Crystal record: CsRbYTlCl6 (F-43m)

CsRbYTlCl6 was derived from Cs2ScTlCl6 (Fm-3m) by replacing 50% of the Cs by Rb in an ordered pattern, then replacing Sc by Y.

Method
GPAW relaxed the cell in PBEsol, with GPAW's PBE PAW data sets, plane waves to 550 eV, Gaussian smearing of 0.02 eV. That geometry also served for the hybrid PBE0 (VASP) and r2SCAN (GPAW). A copy was also relaxed with the machine-learned potential PET-MAD-S 1.6.

Computing times, on virtual CPUs of a shared server
Method | k-points | One run
PBEsol (GPAW) | 4×4×4 | 3.5 min on 2 CPUs
r2SCAN (GPAW) | 4×4×4 | 9.7 min on 2 CPUs
PBE0 (VASP) | 2×2×2 | not given
PET-MAD-S 1.6 | n/a | under 1 s on 1 CPU
One run is the wall time to compute the 10-atom cell from scratch, at fixed geometry with those k-points, plus any analysis of its bands, orbitals and charges, which differs between methods.

A machine-learned potential finds that this structure, once disturbed, distorts and gains at least 28 meV per atom. Spin-orbit coupling is left out of the properties listed below, though the crystal holds Tl.

Structure
Cubic, F-43m (No. 216), with a = 11.181 Å
Cl 24f (0, 0, 0.2324)
Y 4a (0, 0, 0)
Rb 4c (1/4, 1/4, 1/4)
Cs 4d (1/4, 1/4, 3/4)
Tl 4b (0, 0, 1/2)

Y has 6 Cl at 2.60 Å; Tl has 6 Cl at 2.99 Å.

Properties
Band gap (eV): PBEsol gives 3.81, PBE0 gives 5.68, r2SCAN gives 4.34
Formation energy (eV/atom): PBEsol gives −1.971, PET-MAD-S 1.6 gives −2.229
Volume per atom (Å³): PBEsol gives 34.94, PET-MAD-S 1.6 gives 36.37
Harmonic-mean electron mass (m_e): PBEsol gives 0.703
Harmonic-mean hole mass (m_e): PBEsol gives 0.59
Highest TO phonon at Γ (cm⁻¹): PBEsol gives 288, PET-MAD-S 1.6 gives 287

In PBEsol the gap is direct; the valence edge is mainly Cl p and Tl s; the conduction edge is mainly Y d.

Stability
At 0 K, PBEsol finds it unstable, with imaginary vibration at the zone centre (down to 56i cm⁻¹).